Relaxed structures: HfTiC2

The amount of Nb in HfTiC2 was varied, by putting it in place of one Hf atom in cells of 28 and 16 atoms. In each cell the atoms and the lattice relaxed.

HfTiC2 (R-3m), relaxed in r2SCAN (VASP):
{"group": "R-3m", "cell": {"a": 3.181, "c": 15.516}, "sites": [["C", "6c", 0, 0, 0.2462], ["Hf", "3a", 0, 0, 0], ["Ti", "3b", 0, 0, 0.5]]}

Nb substituting for Hf in HfTiC2 (R-3m), 14.3% Nb, relaxed in r2SCAN (VASP):
{"group": "R-3", "cell": {"a": 8.394, "c": 15.472}, "sites": [["C", "6c", 0, 0, 0.2461], ["C", "18f", 0.0467, 0.8124, 0.9139], ["C", "18f", 0.0476, 0.8091, 0.4206], ["Hf", "18f", 0.0481, 0.8095, 0.6667], ["Nb", "3a", 0, 0, 0], ["Ti", "3b", 0, 0, 0.5], ["Ti", "18f", 0.0475, 0.8097, 0.1665]]}

Nb substituting for Hf in HfTiC2 (R-3m), 14.3% Nb, relaxed in PBE (VASP):
{"group": "R-3", "cell": {"a": 8.408, "c": 15.492}, "sites": [["C", "6c", 0, 0, 0.2458], ["C", "18f", 0.0467, 0.8126, 0.9137], ["C", "18f", 0.0476, 0.8091, 0.4209], ["Hf", "18f", 0.0482, 0.8095, 0.6667], ["Nb", "3a", 0, 0, 0], ["Ti", "3b", 0, 0, 0.5], ["Ti", "18f", 0.0473, 0.8096, 0.1665]]}

Nb substituting for Hf in HfTiC2 (R-3m), 25% Nb, relaxed in r2SCAN (VASP):
{"group": "R-3m", "cell": {"a": 6.333, "c": 15.435}, "sites": [["C", "6c", 0, 0, 0.2461], ["C", "18h", 0.0039, 0.502, 0.7529], ["Hf", "9e", 0, 0.5, 0], ["Nb", "3a", 0, 0, 0], ["Ti", "3b", 0, 0, 0.5], ["Ti", "9d", 0, 0.5, 0.5]]}

Nb substituting for Hf in HfTiC2 (R-3m), 25% Nb, relaxed in PBE (VASP):
{"group": "R-3m", "cell": {"a": 6.343, "c": 15.452}, "sites": [["C", "6c", 0, 0, 0.2458], ["C", "18h", 0.0043, 0.5021, 0.7531], ["Hf", "9e", 0, 0.5, 0], ["Nb", "3a", 0, 0, 0], ["Ti", "3b", 0, 0, 0.5], ["Ti", "9d", 0, 0.5, 0.5]]}
